Crystal record: BaSr2Mn2O7 (I4/mmm)

The starting structure is that of Sr3V2O7 (I4/mmm), with V replaced by Mn, and the Sr on one of its sites replaced by Ba.

VASP relaxed the atoms and the lattice in PBE+U, with PBE PAW potentials (O, Mn_pv, Sr_sv, Ba_sv_GW), a 520 eV cutoff, Gaussian smearing of 0.05 eV, U = 3.9 eV on Mn d and 6×6×6 k-points along the computed cell's own vectors. r2SCAN was run once at that geometry, with no U, from the same starting spins. The spins are collinear and spin–orbit coupling is left out, so no moment has an orbital part. An atom's moment is the part within a sphere round it, so the atoms' moments needn't add up to the cell's. In a test, such moments on V to Ni lay typically 0.2 to 0.4 μB from measured ordered moments. In a test, a search of spin orders like the one below ended with antiparallel spins for three in four known antiferromagnets, and with parallel ones for seven in eight ferromagnets.

Computing times, on virtual CPUs of a shared Intel Xeon server
Method | k-points | Work | Runs | Total CPU time
PBE+U (VASP) | 6×6×6 | 1 cell of 12 atoms, relaxed | 7 | 4.2 h
r2SCAN (VASP) | 6×6×6 | 1 cell of 12 atoms, fixed geometry | 1 | 25 min
A total includes any relaxation, mostly from another method's geometry, and further runs for band edges, spin states, other properties or references, whose cells and meshes can differ.

In a metal, r2SCAN tends to overstate moments. The PBE+U formation energy is against the pure elements, each relaxed by the same method but with no U on Mn. It includes the fitted corrections of Wang et al. (2021) that the Materials Project uses: −0.687 eV for each O and −1.668 eV for each Mn. In a test on known compounds, such values lay typically 0.05 eV per atom from measured enthalpies, and over 0.18 in one case of ten. It doesn't show whether the crystal is stable against other compounds.

The crystal is tetragonal, I4/mmm (No. 139), with a = 3.941 Å, c = 20.427 Å. These and the sites are of the conventional cell, and the computed one has 12 atoms.

Element | Site | Position | Spin moment in PBE+U (μB) | Spin moment in r2SCAN (μB)
O | 8g | 0, 1/2, 0.0999 | −0.02 | 0.03
O | 4e | 0, 0, 0.1936 | −0.04 | −0.01
O | 2a | 0, 0, 0 | 0.08 | 0.08
Mn | 4e | 0, 0, 0.0999 | 3.28 | 2.86
Sr | 4e | 0, 0, 0.3163 | 0.00 | 0.00
Ba | 2b | 0, 0, 1/2 | 0.00 | 0.00

Net spin moment of the 12-atom cell: PBE+U gives 6.70 μB, r2SCAN gives 6.11 μB
Formation energy: PBE+U gives −2.572 eV/atom
Volume: PBE+U gives 13.22 Å³ per atom

In PBE+U the state given has parallel spins, and no gap or one of under 0.1 eV. Its spins started with sizes of 5 μB on Mn. The crystal was first relaxed from a start with parallel spins, and two other patterns of signs were then tried at that geometry. The first state is the one given. The nearest other had antiparallel spins that cancel, and lay within 1 meV per atom of Mn of it, above or below. So small a difference leaves the true order open. The relaxation kept the symmetry of the atoms and their starting spins. Any distortions of under 0.02 Å were then averaged out. r2SCAN reached another spin state than PBE+U did.